Crystal record: Zr3Pt (Pm-3n)

Zr3Pt was modelled from Ti3Pt (Pm-3n) by replacing Ti by Zr.

Structure relaxed by r2SCAN in our DFT code. Relaxed separately: the hybrid HSE06 (our DFT code) and PBEsol (our DFT code).

Computing times, on virtual CPUs of a shared AMD EPYC server
Method | k-points | One run
r2SCAN (our DFT code) | 8×8×8 | 32 s on 1 CPU
PBEsol (our DFT code) | 8×8×8 | 26 s on 1 CPU
SCAN+rVV10 (VASP) | 8×8×8 | not given
MS2 (GPAW) | 8×8×8 | not given
HSE03 (our DFT code) | 7×7×7 | 39 s on 8 CPUs
HSE06 (our DFT code) | 7×7×7 | 38 s on 8 CPUs
One run is the wall time to compute the 8-atom cell from scratch, at fixed geometry with those k-points, plus any analysis of its bands, orbitals and charges, which differs between methods.

The resistivity is only the part that phonons cause in a perfect, ordered crystal, by the Boltzmann equation with harmonic phonons and no thermal expansion. In tests, half of 74 compounds measured 1.1 to 2 times r2SCAN's value, or 1.2 to 2.1 times PBEsol's, in part from their defects. A quarter measured more, carbides often several times as much, and a few about a third less than was computed. Spin-orbit coupling is left out, and can matter with Pt: in tests with Ta, W, Re, Ir and Pt, leaving it out put the resistivity 4 to 36% low. With a mean free path under about 3 nm a real metal's resistivity begins to saturate. That is left out, and may be why PBEsol puts titanium's and vanadium's about 25% high. Vanadium's is 60% high in r2SCAN, which makes its coupling too strong. HSE06 tends to make a metal's bands too wide and its moments too large, so a GGA is often nearer to measurement.

{"space_group": "Pm-3n (No. 223)", "abc_angstrom": [5.442, 5.442, 5.442], "angles": [90, 90, 90], "sites": [["Zr", "6c", 0, 0.5, 0.25], ["Pt", "2a", 0, 0, 0]]}

At 0 K, r2SCAN finds no imaginary vibration in a supercell of 64 atoms.

Property | Method and value
Formation energy (eV/atom) | r2SCAN gives −0.612, HSE06 gives −0.618, PBEsol gives −0.596
Volume per atom (Å³) | r2SCAN gives 20.15, HSE06 gives 20.03, PBEsol gives 19.52
Resistivity from phonons at 300 K (mean over directions), in μΩ cm | PBEsol gives 70.8
Bulk modulus (GPa) | HSE06 gives 140, PBEsol gives 144

It has no band gap in r2SCAN, and the states at the Fermi level are mainly Zr d. It has none in HSE03 or HSE06 either.